Relaxed structures: InN

Films of InN with (001) faces were cut to different thicknesses. Each has the bulk's composition, and bare surfaces. The in-plane lattice was held at the bulk's, and all atoms relaxed.

The (001) surface of InN (Fm-3m), 13.9 Å film, relaxed in PBEsol (VASP):
12
Lattice="3.2882 0 0 0 3.2882 0 0 0 24.601" pbc="T T F"
N 0 0 6.5
In 1.644 1.644 6.512
In 0 0 8.808
N 1.644 1.644 8.814
N 0 0 11.137
In 1.644 1.644 11.138
In 0 0 13.463
N 1.644 1.644 13.464
N 0 0 15.787
In 1.644 1.644 15.793
In 0 0 18.089
N 1.644 1.644 18.101
